Relaxed structures: Zn4S3Se

Hydrostatic pressure was applied to Zn4S3Se. The atoms and the lattice relaxed at each pressure.

Zn4S3Se (P3m1), at 1.5 GPa, relaxed in PBEsol (VASP):
{"group": "P3m1", "cell": {"a": 3.81, "c": 12.491}, "sites": [["S", "1a", 0, 0, 0.6876], ["S", "1b", "1/3", "2/3", 0.4434], ["S", "1c", "2/3", "1/3", 0.9326], ["Se", "1a", 0, 0, 0.1855], ["Zn", "1a", 0, 0, 0.5028], ["Zn", "1a", 0, 0, 0.9916], ["Zn", "1b", "1/3", "2/3", 0.2592], ["Zn", "1c", "2/3", "1/3", 0.7473]]}

Zn4S3Se (P3m1), at 3 GPa, relaxed in PBEsol (VASP):
{"group": "P3m1", "cell": {"a": 3.787, "c": 12.421}, "sites": [["S", "1a", 0, 0, 0.6875], ["S", "1b", "1/3", "2/3", 0.4435], ["S", "1c", "2/3", "1/3", 0.9326], ["Se", "1a", 0, 0, 0.1853], ["Zn", "1a", 0, 0, 0.5027], ["Zn", "1a", 0, 0, 0.9916], ["Zn", "1b", "1/3", "2/3", 0.2594], ["Zn", "1c", "2/3", "1/3", 0.7472]]}

Zn4S3Se (P3m1), at 4.5 GPa, relaxed in PBEsol (VASP):
{"group": "P3m1", "cell": {"a": 3.766, "c": 12.357}, "sites": [["S", "1a", 0, 0, 0.6876], ["S", "1b", "1/3", "2/3", 0.4436], ["S", "1c", "2/3", "1/3", 0.9326], ["Se", "1a", 0, 0, 0.1852], ["Zn", "1a", 0, 0, 0.5028], ["Zn", "1a", 0, 0, 0.9916], ["Zn", "1b", "1/3", "2/3", 0.2595], ["Zn", "1c", "2/3", "1/3", 0.7472]]}
